Relaxed structures: SnGe3

In SnGe3, every Sn atom was replaced by Si or Pb. Each began in the structure of SnGe3, and the atoms and the lattice relaxed within its symmetry.

SiGe3 (R3m), relaxed in r2SCAN (VASP):
{"group": "R3m", "cell": {"a": 3.965, "c": 38.852}, "sites": [["Ge", "3a", 0, 0, 0.1889], ["Ge", "3a", 0, 0, 0.4375], ["Ge", "3a", 0, 0, 0.5006], ["Ge", "3a", 0, 0, 0.6861], ["Ge", "3a", 0, 0, 0.7494], ["Ge", "3a", 0, 0, 0.9375], ["Si", "3a", 0, 0, 0.2506], ["Si", "3a", 0, 0, 0.9994]]}

SiGe3 (R3m), relaxed in PBEsol (VASP):
{"group": "R3m", "cell": {"a": 3.962, "c": 38.821}, "sites": [["Ge", "3a", 0, 0, 0.0625], ["Ge", "3a", 0, 0, 0.2506], ["Ge", "3a", 0, 0, 0.3139], ["Ge", "3a", 0, 0, 0.4994], ["Ge", "3a", 0, 0, 0.5625], ["Ge", "3a", 0, 0, 0.8111], ["Si", "3a", 0, 0, 0.0006], ["Si", "3a", 0, 0, 0.7494]]}

PbGe3 (R3m), relaxed in r2SCAN (VASP):
{"group": "R3m", "cell": {"a": 4.235, "c": 42.074}, "sites": [["Ge", "3a", 0, 0, 0.181], ["Ge", "3a", 0, 0, 0.4377], ["Ge", "3a", 0, 0, 0.4965], ["Ge", "3a", 0, 0, 0.6947], ["Ge", "3a", 0, 0, 0.753], ["Ge", "3a", 0, 0, 0.9382], ["Pb", "3a", 0, 0, 0.0026], ["Pb", "3a", 0, 0, 0.2462]]}

PbGe3 (R3m), relaxed in PBEsol (VASP):
{"group": "R3m", "cell": {"a": 4.223, "c": 42.061}, "sites": [["Ge", "3a", 0, 0, 0.181], ["Ge", "3a", 0, 0, 0.4377], ["Ge", "3a", 0, 0, 0.4965], ["Ge", "3a", 0, 0, 0.6948], ["Ge", "3a", 0, 0, 0.7532], ["Ge", "3a", 0, 0, 0.9383], ["Pb", "3a", 0, 0, 0.0025], ["Pb", "3a", 0, 0, 0.246]]}

PbGe3 (R3m), held on the lattice of SnGe3, relaxed in r2SCAN (VASP):
{"group": "R3m", "cell": {"a": 4.18, "c": 40.975}, "sites": [["Ge", "3a", 0, 0, 0.1809], ["Ge", "3a", 0, 0, 0.4374], ["Ge", "3a", 0, 0, 0.4968], ["Ge", "3a", 0, 0, 0.6944], ["Ge", "3a", 0, 0, 0.7533], ["Ge", "3a", 0, 0, 0.9381], ["Pb", "3a", 0, 0, 0.0027], ["Pb", "3a", 0, 0, 0.2463]]}

PbGe3 (R3m), held on the lattice of SnGe3, relaxed in PBEsol (VASP):
{"group": "R3m", "cell": {"a": 4.17, "c": 40.956}, "sites": [["Ge", "3a", 0, 0, 0.1807], ["Ge", "3a", 0, 0, 0.4375], ["Ge", "3a", 0, 0, 0.4969], ["Ge", "3a", 0, 0, 0.6947], ["Ge", "3a", 0, 0, 0.7536], ["Ge", "3a", 0, 0, 0.9381], ["Pb", "3a", 0, 0, 0.0026], ["Pb", "3a", 0, 0, 0.246]]}
